Li2ScTaS4 (P2/m)

This crystal was modelled from Li2ScTaSe4 (P2/m; itself made from LiZrSe2 by substitution) by replacing Se by S.

How was it computed?
We optimised the atoms and lattice with plane-wave PBE in VASP, keeping the symmetry. For comparison we relaxed it with the machine-learned potential PET-OMAD-S.

Computing times, on virtual CPUs of a shared server
Method | k-points | One run
PBE (VASP) | 6×11×6 | 2.6 min on 4 CPUs
PET-OMAD-S | n/a | under 1 s on 1 CPU
One run is the wall time to compute the 8-atom cell from scratch, at fixed geometry with those k-points, plus any analysis of its bands, orbitals and charges, which differs between methods.

A machine-learned potential finds that this structure, once disturbed, distorts and gains at least 18 meV per atom. The density of states is a broadened average over interpolated bands, and can be 20% or more from the value at the Fermi level itself. The formation energy's elemental references include the S8 molecule.

Where are the atoms?
data_Li2ScTaS4
_symmetry_space_group_name_H-M 'P2/m'
_symmetry_Int_Tables_number 10
_cell_length_a 6.134
_cell_length_b 3.496
_cell_length_c 6.307
_cell_angle_alpha 90
_cell_angle_beta 90.27
_cell_angle_gamma 90
loop_
_atom_site_label
_atom_site_fract_x
_atom_site_fract_y
_atom_site_fract_z
Li1 0 0 0.5
Li2 0.5 0.5 0.5
Sc1 0.5 0.5 0
S1 0.3254 0 0.2449
S2 0.1615 0.5 0.7586
Ta1 0 0 0

What does the calculation predict?
Formation energy (eV/atom): PBE gives −1.408, PET-OMAD-S gives −1.483
Volume per atom (Å³): PBE gives 16.90, PET-OMAD-S gives 16.28
Bulk modulus (GPa): PET-OMAD-S gives 66
Density of states at E_F (states/eV per atom): PBE gives 0.36

It has no band gap in PBE, and the states at the Fermi level are mainly Ta d.

What is known of its stability?
At 0 K, PET-OMAD-S finds it unstable, with imaginary vibration in a supercell of 16 atoms (down to 122i cm⁻¹).